Computed properties of NiRhAl2 (R3m)

This crystal was derived from NiAgAl2 (R3m; itself made from Al by substitution) by replacing Ag by Rh.

How was it computed?
Structure relaxed by r2SCAN in our DFT code. Relaxed separately: the hybrid HSE06 (our DFT code), PBEsol (our DFT code) and the hybrid HSE12s+SOC (our DFT code).

Computing times, on virtual CPUs of a shared AMD EPYC server
Method | k-points | One run
r2SCAN (our DFT code) | 14×14×14 | 85 s on 1 CPU
PBEsol (our DFT code) | 14×14×14 | 59 s on 1 CPU
r2SCAN+rVV10 (our DFT code) | 14×14×14 | 62 s on 1 CPU
HSE06 (our DFT code) | 11×11×11 | 56 s on 6 CPUs
HSE12s+SOC (our DFT code) | 11×11×11 | 2.1 min on 16 CPUs
RPA@r2SCAN (VASP) | n/a | not given
One run is the wall time to compute the 4-atom cell from scratch, at fixed geometry with those k-points, plus any analysis of its bands, orbitals and charges, which differs between methods. The RPA's time for a cell covers about twenty starts of its program, on the primitive cell and several k-meshes, which count as one run.

The properties listed below are for a state with no moment on Ni. The Fermi velocity is from interpolated bands, which at times puts it 10 to 20% too low. HSE06 tends to make a metal's bands too wide and its moments too large, so a GGA is often nearer to measurement. HSE12s+SOC tends to make a metal's bands too wide and its moments too large, so a GGA is often nearer to measurement. HSE12s is a refit of the screened hybrid HSE06, with more exact exchange of half the range. The density of states is a broadened average over interpolated bands, and can be 20% or more from the value at the Fermi level itself.

Where are the atoms?
The crystal is trigonal (R3m). Its primitive cell in extended XYZ format, in Å:
4
Lattice="1.3875 2.4032 0 -1.3875 2.4032 0 0 -1.6021 8.1236" pbc="T T T"
Al 0 3.204 8.009
Al 0 3.204 2.2
Ni 0 1.602 4.001
Rh 0 0 6.099

What is known of its stability?
At 0 K, r2SCAN finds no imaginary vibration at the zone centre. The RPA's numerical error is about 5 meV per atom in a crystal with a clear gap and 15 in one without, or at times three times that, so it doesn't resolve smaller differences. Its formation energies count from magnetic elements whose own energies can be 0.1 to 0.2 eV per atom off. In RPA@r2SCAN (VASP), at the r2SCAN geometry, this crystal's formation energy from the elements is −0.263 eV/atom.

What does the calculation predict?
Formation energy (eV/atom): r2SCAN gives −0.279, HSE06 gives −0.324, PBEsol gives −0.267
Volume per atom (Å³): r2SCAN gives 13.54, HSE06 gives 13.63, PBEsol gives 13.49, HSE12s+SOC gives 13.54
Bulk modulus (GPa): PBEsol gives 152
Density of states at E_F (states/eV per atom): r2SCAN gives 0.57, HSE06 gives 0.36, PBEsol gives 0.61, HSE12s+SOC gives 0.35
Shear modulus (GPa): PBEsol gives 73
Debye temperature from elasticity (K): PBEsol gives 462
Highest phonon at Γ (cm⁻¹): r2SCAN gives 389, HSE06 gives 397, PBEsol gives 385
Mean Fermi velocity (10⁵ m/s): r2SCAN gives 4.2, HSE06 gives 5.6, PBEsol gives 3.9, HSE12s+SOC gives 5.7

It has no band gap in r2SCAN, and the states at the Fermi level are mainly Rh d and Ni d. It has none in HSE06 or HSE12s+SOC either.